Relaxed structures from a DFT study of Te on As's site in GaAs (F-43m)

They can include metastable forms, forms that only their symmetry keeps from distorting, and reference structures, such as a clean host or a free molecule. Many lattices were held, and may come from another functional.

A supercell with the defect (31 As, 32 Ga and 1 Te atoms, charge +1), relaxed in r2SCAN:
64
Lattice="0 11.3437 0 -11.3437 0 0 0 0 11.3437" pbc="T T T"
Ga -5.658 0 0.001
Ga -2.851 2.835 0.001
Ga 0 5.686 0.001
Ga -8.509 8.493 0.001
Te -9.925 1.418 1.418
As -4.254 1.419 1.417
As -7.063 4.281 1.43
As -1.444 4.281 1.404
As -9.925 7.09 1.418
As -4.253 7.09 1.417
As -7.063 9.899 1.405
As -1.444 9.9 1.43
Ga -2.851 0 2.836
Ga -5.658 2.835 2.836
Ga -8.509 5.685 2.836
Ga -2.85 5.685 2.843
Ga -5.658 8.493 2.843
Ga 0 8.493 2.836
Ga -0.129 2.963 2.964
Ga -8.38 11.215 2.965
As -7.063 1.432 4.28
As -1.444 1.405 4.28
As -9.912 4.281 4.28
As -4.254 4.257 4.256
As -7.086 7.089 4.256
As -1.42 7.092 4.256
As -9.938 9.9 4.28
As -4.252 9.923 4.256
Ga 0 0 5.687
Ga -8.509 2.835 5.687
Ga -2.85 2.842 5.686
Ga -5.67 5.673 5.674
Ga -0.007 5.685 5.686
Ga -8.501 8.493 5.686
Ga -2.838 8.505 5.674
Ga -5.658 11.336 5.686
As -9.925 1.419 7.089
As -4.253 1.418 7.089
As -7.086 4.258 7.088
As -1.421 4.257 7.09
As -9.925 7.09 7.089
As -4.253 7.09 7.089
As -7.086 9.923 7.09
As -1.42 9.923 7.088
Ga -8.509 0 8.494
Ga -5.658 2.842 8.494
Ga 0 2.835 8.494
Ga -8.501 5.685 8.494
Ga -2.838 5.673 8.506
Ga -5.671 8.505 8.506
Ga -0.007 8.493 8.494
Ga -2.85 11.336 8.494
As -7.063 1.405 9.898
As -1.444 1.432 9.899
As -9.938 4.281 9.899
As -4.252 4.257 9.922
As -7.086 7.092 9.922
As -1.42 7.089 9.922
As -9.912 9.899 9.899
As -4.254 9.923 9.922
Ga -8.38 2.963 11.216
Ga -0.129 11.215 11.216
Ga -5.659 5.685 11.337
Ga -2.85 8.493 11.337

A supercell with the defect (107 As, 108 Ga and 1 Te atoms, charge +1), relaxed in r2SCAN:
216
Lattice="0 17.0155 0 -17.0155 0 0 0 0 17.0155" pbc="T T T"
Ga -11.322 0.004 0.003
Ga -2.857 2.833 0.003
Ga -17.012 5.693 0.003
Ga -5.675 5.675 -0.001
Ga -2.839 8.511 -0.001
Ga -11.34 11.341 -0.001
Ga -14.183 14.159 0.003
Ga -8.504 14.177 -0.001
Te -15.597 1.419 1.417
As -9.913 1.418 1.418
As -4.267 1.418 1.419
As -12.73 4.286 1.429
As -7.09 4.256 1.418
As -1.449 4.285 1.406
As -15.597 7.103 1.418
As -9.915 7.101 1.421
As -4.264 7.1 1.415
As -12.759 9.926 1.418
As -7.09 9.926 1.418
As -1.421 9.925 1.418
As -15.598 12.748 1.418
As -9.915 12.751 1.415
As -4.265 12.751 1.421
As -12.731 15.567 1.405
As -7.09 15.595 1.418
As -1.45 15.566 1.432
Ga -2.858 0.002 2.834
Ga -11.322 2.833 2.832
Ga -5.678 2.841 2.841
Ga -14.182 5.693 2.832
Ga -8.504 5.675 2.836
Ga -2.86 5.696 2.844
Ga -11.34 8.511 2.836
Ga -5.677 8.513 2.839
Ga -0.005 8.514 2.841
Ga -14.175 11.337 2.841
Ga -8.503 11.339 2.839
Ga -2.839 11.34 2.837
Ga -17.013 14.157 2.834
Ga -11.32 14.156 2.844
Ga -5.676 14.176 2.837
Ga -8.501 17.011 2.84
Ga -0.133 2.968 2.969
Ga -14.047 16.882 2.969
As -12.731 1.43 4.285
As -7.09 1.418 4.257
As -1.45 1.404 4.286
As -15.585 4.285 4.285
As -9.923 4.256 4.256
As -4.26 4.257 4.258
As -12.759 7.092 4.256
As -7.091 7.091 4.256
As -1.422 7.095 4.258
As -15.598 9.925 4.257
As -9.924 9.925 4.256
As -4.256 9.926 4.256
As -12.759 12.756 4.257
As -7.09 12.759 4.256
As -1.421 12.757 4.257
As -15.612 15.566 4.286
As -9.921 15.594 4.257
As -4.258 15.594 4.258
Ga -17.013 0.002 5.694
Ga -5.676 -0.001 5.675
Ga -14.183 2.833 5.693
Ga -8.504 2.837 5.675
Ga -2.86 2.844 5.696
Ga -11.342 5.673 5.673
Ga -5.676 5.677 5.676
Ga -0.008 5.696 5.695
Ga -14.178 8.511 5.675
Ga -8.507 8.508 5.674
Ga -2.841 8.511 5.676
Ga -11.339 11.34 5.676
Ga -5.672 11.343 5.674
Ga -0.001 11.34 5.675
Ga -14.172 14.156 5.696
Ga -8.504 14.175 5.676
Ga -2.838 14.177 5.674
Ga -11.32 17.008 5.695
As -15.598 1.418 7.103
As -9.915 1.421 7.1
As -4.265 1.414 7.101
As -12.759 4.256 7.093
As -7.091 4.256 7.092
As -1.421 4.257 7.095
As -15.595 7.1 7.1
As -9.926 7.09 7.09
As -4.256 7.091 7.092
As -12.76 9.925 7.092
As -7.09 9.925 7.091
As -1.42 9.926 7.092
As -15.601 12.751 7.101
As -9.925 12.76 7.092
As -4.255 12.76 7.091
As -12.759 15.594 7.095
As -7.09 15.595 7.092
As -1.421 15.594 7.094
Ga -2.839 -0.001 8.512
Ga -11.34 2.837 8.511
Ga -5.677 2.839 8.513
Ga -0.005 2.841 8.515
Ga -14.178 5.675 8.511
Ga -8.507 5.674 8.508
Ga -2.84 5.676 8.511
Ga -11.341 8.508 8.508
Ga -5.673 8.509 8.509
Ga -0.003 8.513 8.513
Ga -14.176 11.339 8.513
Ga -8.506 11.343 8.509
Ga -2.838 11.343 8.508
Ga -11.339 14.175 8.511
Ga -5.672 14.177 8.508
Ga -0.001 14.176 8.512
Ga -14.175 17.011 8.515
Ga -8.503 17.013 8.513
As -12.759 1.418 9.926
As -7.09 1.418 9.926
As -1.421 1.418 9.926
As -15.598 4.256 9.926
As -9.924 4.256 9.925
As -4.256 4.256 9.926
As -12.76 7.092 9.925
As -7.09 7.09 9.926
As -1.42 7.091 9.926
As -15.598 9.926 9.926
As -9.925 9.926 9.926
As -4.255 9.925 9.926
As -12.76 12.76 9.926
As -7.09 12.76 9.926
As -1.42 12.759 9.926
As -15.598 15.595 9.926
As -9.924 15.595 9.926
As -4.256 15.595 9.926
Ga -11.34 -0.001 11.34
Ga -14.174 2.841 11.337
Ga -8.502 2.84 11.338
Ga -2.839 2.837 11.34
Ga -11.338 5.677 11.339
Ga -5.672 5.674 11.343
Ga -0.001 5.675 11.34
Ga -14.176 8.513 11.338
Ga -8.506 8.51 11.342
Ga -2.838 8.508 11.343
Ga -11.341 11.344 11.343
Ga -5.673 11.343 11.342
Ga -0.003 11.339 11.339
Ga -14.178 14.177 11.34
Ga -8.507 14.178 11.343
Ga -2.841 14.175 11.34
Ga -5.677 17.013 11.339
Ga -0.005 17.011 11.337
As -15.597 1.418 12.748
As -9.915 1.415 12.751
As -4.264 1.421 12.751
As -12.758 4.258 12.755
As -7.089 4.256 12.76
As -1.42 4.256 12.759
As -15.6 7.101 12.751
As -9.924 7.092 12.76
As -4.254 7.09 12.762
As -12.76 9.927 12.76
As -7.09 9.926 12.761
As -1.42 9.925 12.76
As -15.595 12.751 12.751
As -9.926 12.761 12.761
As -4.256 12.76 12.76
As -12.759 15.595 12.759
As -7.091 15.595 12.76
As -1.422 15.594 12.756
Ga -14.182 0.004 14.158
Ga -8.504 -0.001 14.176
Ga -17.012 2.833 14.158
Ga -11.319 2.845 14.155
Ga -5.675 2.837 14.176
Ga -14.17 5.697 14.155
Ga -8.503 5.677 14.174
Ga -2.837 5.673 14.178
Ga -11.338 8.513 14.174
Ga -5.672 8.509 14.177
Ga -0.001 8.511 14.176
Ga -14.178 11.341 14.176
Ga -8.507 11.344 14.177
Ga -2.84 11.34 14.175
Ga -11.342 14.178 14.178
Ga -5.675 14.175 14.175
Ga -0.008 14.156 14.156
Ga -2.86 17.008 14.156
As -12.73 1.406 15.566
As -7.09 1.418 15.595
As -1.449 1.43 15.566
As -15.609 4.286 15.566
As -9.919 4.258 15.593
As -4.257 4.256 15.596
As -12.758 7.096 15.594
As -7.089 7.092 15.595
As -1.42 7.093 15.595
As -15.598 9.926 15.595
As -9.924 9.927 15.595
As -4.256 9.925 15.596
As -12.76 12.758 15.595
As -7.09 12.76 15.596
As -1.421 12.756 15.595
As -15.585 15.567 15.566
As -9.923 15.595 15.595
As -4.259 15.594 15.595
Ga -14.046 2.969 16.882
Ga -0.133 16.882 16.883
Ga -8.501 2.841 17.01
Ga -11.319 5.697 17.006
Ga -14.174 8.515 17.01
Ga -8.502 8.513 17.012
Ga -5.677 11.339 17.012
Ga -0.005 11.337 17.011
Ga -2.86 14.156 17.008
Ga -5.679 17.011 17.011

A supercell with the defect (31 As, 32 Ga and 1 Te atoms, charge +1), relaxed in HSE06 with r2SCAN's correction to the forces for the k-mesh:
64
Lattice="0 11.3332 0 -11.3332 0 0 0 0 11.3332" pbc="T T T"
Ga -5.653 0 0.001
Ga -2.848 2.833 0.001
Ga 0 5.681 0.001
Ga -8.501 8.486 0.001
Te -9.916 1.416 1.417
As -4.25 1.417 1.416
As -7.057 4.276 1.43
As -1.442 4.276 1.403
As -9.916 7.084 1.416
As -4.25 7.084 1.416
As -7.057 9.891 1.403
As -1.442 9.891 1.43
Ga -2.848 0 2.833
Ga -5.653 2.833 2.833
Ga -8.501 5.68 2.833
Ga -2.847 5.68 2.84
Ga -5.653 8.486 2.84
Ga 0 8.486 2.833
Ga -0.125 2.958 2.959
Ga -8.375 11.208 2.959
As -7.057 1.431 4.276
As -1.442 1.404 4.275
As -9.903 4.276 4.275
As -4.251 4.253 4.253
As -7.08 7.083 4.253
As -1.419 7.085 4.252
As -9.93 9.891 4.276
As -4.249 9.914 4.252
Ga 0 0 5.681
Ga -8.501 2.833 5.681
Ga -2.847 2.84 5.68
Ga -5.665 5.668 5.669
Ga -0.007 5.68 5.68
Ga -8.493 8.486 5.68
Ga -2.835 8.498 5.669
Ga -5.653 11.326 5.68
As -9.916 1.417 7.083
As -4.25 1.417 7.083
As -7.08 4.253 7.082
As -1.419 4.253 7.084
As -9.916 7.084 7.083
As -4.25 7.084 7.083
As -7.08 9.914 7.084
As -1.419 9.914 7.082
Ga -8.501 0 8.486
Ga -5.654 2.84 8.487
Ga 0 2.833 8.486
Ga -8.494 5.68 8.487
Ga -2.836 5.668 8.498
Ga -5.665 8.498 8.498
Ga -0.007 8.486 8.487
Ga -2.847 11.326 8.487
As -7.057 1.403 9.891
As -1.442 1.431 9.891
As -9.93 4.276 9.891
As -4.249 4.253 9.913
As -7.08 7.084 9.913
As -1.419 7.083 9.913
As -9.903 9.891 9.89
As -4.251 9.914 9.913
Ga -8.375 2.958 11.208
Ga -0.126 11.208 11.208
Ga -5.654 5.68 11.327
Ga -2.847 8.486 11.326

A supercell with the defect (31 As, 32 Ga and 1 Te atoms, charge +1), relaxed in PBEsol with r2SCAN's correction to the forces for the k-mesh:
64
Lattice="0 11.3667 0 -11.3667 0 0 0 0 11.3667" pbc="T T T"
Ga -5.669 0 0.001
Ga -2.857 2.841 0
Ga 0 5.698 0.001
Ga -8.526 8.51 0.001
Te -9.945 1.421 1.42
As -4.262 1.422 1.42
As -7.077 4.29 1.435
As -1.447 4.29 1.405
As -9.945 7.105 1.42
As -4.262 7.104 1.421
As -7.077 9.92 1.405
As -1.448 9.919 1.437
Ga -2.858 0 2.842
Ga -5.669 2.841 2.841
Ga -8.526 5.698 2.841
Ga -2.855 5.696 2.849
Ga -5.671 8.511 2.849
Ga 0 8.509 2.842
Ga -0.127 2.966 2.968
Ga -8.4 11.24 2.968
As -7.077 1.437 4.289
As -1.448 1.405 4.289
As -9.93 4.29 4.289
As -4.263 4.266 4.265
As -7.101 7.104 4.265
As -1.424 7.105 4.266
As -9.962 9.919 4.29
As -4.262 9.943 4.266
Ga 0 0 5.699
Ga -8.525 2.841 5.698
Ga -2.855 2.848 5.697
Ga -5.682 5.685 5.685
Ga -0.007 5.696 5.697
Ga -8.519 8.511 5.697
Ga -2.844 8.523 5.686
Ga -5.671 11.36 5.697
As -9.945 1.422 7.104
As -4.262 1.421 7.104
As -7.1 4.266 7.103
As -1.424 4.266 7.104
As -9.946 7.104 7.104
As -4.262 7.105 7.104
As -7.101 9.943 7.105
As -1.424 9.943 7.104
Ga -8.526 0 8.511
Ga -5.67 2.848 8.512
Ga 0 2.841 8.511
Ga -8.518 5.696 8.512
Ga -2.844 5.685 8.523
Ga -5.682 8.523 8.523
Ga -0.007 8.511 8.512
Ga -2.855 11.36 8.513
As -7.077 1.406 9.918
As -1.447 1.437 9.919
As -9.96 4.29 9.918
As -4.261 4.266 9.942
As -7.1 7.106 9.942
As -1.424 7.104 9.942
As -9.93 9.92 9.919
As -4.263 9.943 9.942
Ga -8.399 2.967 11.241
Ga -0.127 11.24 11.242
Ga -5.67 5.696 11.36
Ga -2.855 8.511 11.36
